Monoclinic Ge4SSe3 from first principles

The starting structure is that of GeSe (Pnma), with 1/4 of the Se replaced by S in one ordered arrangement.

Structure relaxed by rVV10 in our DFT code. Also run on that structure: G0W0@PBEsol (VASP), r2SCAN (VASP) and the hybrid HSE06@PBE (GPAW).

Computing times, on virtual CPUs of a shared Intel Xeon (Granite Rapids) server
Method | k-points | One run
rVV10 (our DFT code) | 5×6×2 | 98 s on 1 CPU
r2SCAN (VASP) | 5×6×2 | not given
HSE06@PBE (GPAW) | 3×4×1 | not given
G0W0@PBEsol (VASP) | 3×3×1 | not given
One run is the wall time to compute the 8-atom cell from scratch, at fixed geometry with those k-points, plus any analysis of its bands, orbitals and charges, which differs between methods.

The G0W0@PBEsol gap is rough, as its k-mesh is coarse. The formation energy's elemental references include the S8 molecule. In r2SCAN, the valence edge lies off the points of symmetry and was only roughly located, which at times puts the hole mass 10% or more off. The geometry comes from the rVV10 functional, which tends to make lattice constants too large, by up to about 3%.

The crystal is monoclinic (Pm). Its primitive cell in POSCAR format:
Ge4SSe3
1.0
4.5071 0 0.0003
0 -3.8888 0
0.0812 0 -11.1298
S Ge Se
1 4 3
Direct
0.9982 0.5 0.3506
0.1128 0.5 0.134
0.8752 0 0.8737
0.645 0 0.3776
0.3817 0.5 0.6211
0.4897 0.5 0.8519
0.5016 0 0.1491
0.9958 0 0.642

The polar vibrations of monochalcogenides of Ge, Sn or Pb are sensitive to the pseudopotential, the basis and, with a narrow gap or none, the k-mesh. Under one functional, two programs can differ on them by tens of cm⁻¹, and even on whether the cell is stable, so a difference between methods needn't come from the functional. At 0 K, rVV10 finds no imaginary vibration at the zone centre.

Property | Method and value
Band gap (eV) | rVV10 gives 0.99, G0W0@PBEsol gives 1.34, r2SCAN gives 1.21, HSE06@PBE gives 1.57
Formation energy (eV/atom) | rVV10 gives −0.301
Volume per atom (Å³) | rVV10 gives 24.38
Harmonic-mean electron mass (m_e) | r2SCAN gives 0.296
Harmonic-mean hole mass (m_e) | r2SCAN gives 0.65
Highest TO phonon at Γ (cm⁻¹) | rVV10 gives 270

In rVV10 the gap is indirect; the valence edge is mainly Se p; the conduction edge is mainly Ge p. LDA in the program GPAW disagrees on the volume per atom, giving 20.80 Å³.